Relaxed structures: FeCo2Ga

In FeCo2Ga, one Co atom in 16 was replaced by Ag, Cd or Pb. All runs used one cell of 32 atoms, in which the atoms and the lattice relaxed.

Ag substituting for Co in FeCo2Ga (Fm-3m), 1 in 16, spin-polarized, relaxed in r2SCAN:
{"group": "F-43m", "cell": {"a": 11.447}, "sites": [["Ag", "4a", 0, 0, 0], ["Co", "4b", 0, 0, 0.5], ["Co", "4c", 0.25, 0.25, 0.25], ["Co", "4d", 0.25, 0.25, 0.75], ["Co", "24f", 0, 0, 0.2491], ["Co", "24g", 0.0004, 0.25, 0.25], ["Fe", "16e", 0.1246, 0.1246, 0.6246], ["Fe", "16e", 0.1307, 0.1307, 0.1307], ["Ga", "16e", 0.1237, 0.1237, 0.3763], ["Ga", "16e", 0.1295, 0.1295, 0.8705]]}

Ag substituting for Co in FeCo2Ga (Fm-3m), 1 in 16, spin-polarized, relaxed in PBEsol:
{"group": "F-43m", "cell": {"a": 11.358}, "sites": [["Ag", "4a", 0, 0, 0], ["Co", "4b", 0, 0, 0.5], ["Co", "4c", 0.25, 0.25, 0.25], ["Co", "4d", 0.25, 0.25, 0.75], ["Co", "24f", 0, 0, 0.2505], ["Co", "24g", 0.0001, 0.25, 0.25], ["Fe", "16e", 0.1245, 0.1245, 0.6245], ["Fe", "16e", 0.1299, 0.1299, 0.1299], ["Ga", "16e", 0.1242, 0.1242, 0.3758], ["Ga", "16e", 0.1288, 0.1288, 0.8712]]}

Cd substituting for Co in FeCo2Ga (Fm-3m), 1 in 16, spin-polarized, relaxed in r2SCAN:
{"group": "F-43m", "cell": {"a": 11.483}, "sites": [["Cd", "4a", 0, 0, 0], ["Co", "4b", 0, 0, 0.5], ["Co", "4c", 0.25, 0.25, 0.25], ["Co", "4d", 0.25, 0.25, 0.75], ["Co", "24f", 0, 0, 0.2484], ["Co", "24g", 0.0006, 0.25, 0.25], ["Fe", "16e", 0.1243, 0.1243, 0.6243], ["Fe", "16e", 0.1318, 0.1318, 0.1318], ["Ga", "16e", 0.1235, 0.1235, 0.3765], ["Ga", "16e", 0.1314, 0.1314, 0.8686]]}

Cd substituting for Co in FeCo2Ga (Fm-3m), 1 in 16, spin-polarized, relaxed in PBEsol:
{"group": "F-43m", "cell": {"a": 11.375}, "sites": [["Cd", "4a", 0, 0, 0], ["Co", "4b", 0, 0, 0.5], ["Co", "4c", 0.25, 0.25, 0.25], ["Co", "4d", 0.25, 0.25, 0.75], ["Co", "24f", 0, 0, 0.2504], ["Co", "24g", 0.0003, 0.25, 0.25], ["Fe", "16e", 0.1241, 0.1241, 0.6241], ["Fe", "16e", 0.1301, 0.1301, 0.1301], ["Ga", "16e", 0.1242, 0.1242, 0.3758], ["Ga", "16e", 0.1305, 0.1305, 0.8695]]}

Pb substituting for Co in FeCo2Ga (Fm-3m), 1 in 16, spin-polarized, relaxed in r2SCAN:
{"group": "F-43m", "cell": {"a": 11.569}, "sites": [["Co", "4b", 0, 0, 0.5], ["Co", "4c", 0.25, 0.25, 0.25], ["Co", "4d", 0.25, 0.25, 0.75], ["Co", "24f", 0, 0, 0.2485], ["Co", "24g", 0.001, 0.25, 0.25], ["Fe", "16e", 0.1236, 0.1236, 0.6236], ["Fe", "16e", 0.1335, 0.1335, 0.1335], ["Ga", "16e", 0.1232, 0.1232, 0.3768], ["Ga", "16e", 0.1354, 0.1354, 0.8646], ["Pb", "4a", 0, 0, 0]]}

Pb substituting for Co in FeCo2Ga (Fm-3m), 1 in 16, spin-polarized, relaxed in PBEsol:
{"group": "F-43m", "cell": {"a": 11.446}, "sites": [["Co", "4b", 0, 0, 0.5], ["Co", "4c", 0.25, 0.25, 0.25], ["Co", "4d", 0.25, 0.25, 0.75], ["Co", "24f", 0, 0, 0.2503], ["Co", "24g", 0.0008, 0.25, 0.25], ["Fe", "16e", 0.1234, 0.1234, 0.6234], ["Fe", "16e", 0.1317, 0.1317, 0.1317], ["Ga", "16e", 0.1242, 0.1242, 0.3758], ["Ga", "16e", 0.1345, 0.1345, 0.8655], ["Pb", "4a", 0, 0, 0]]}
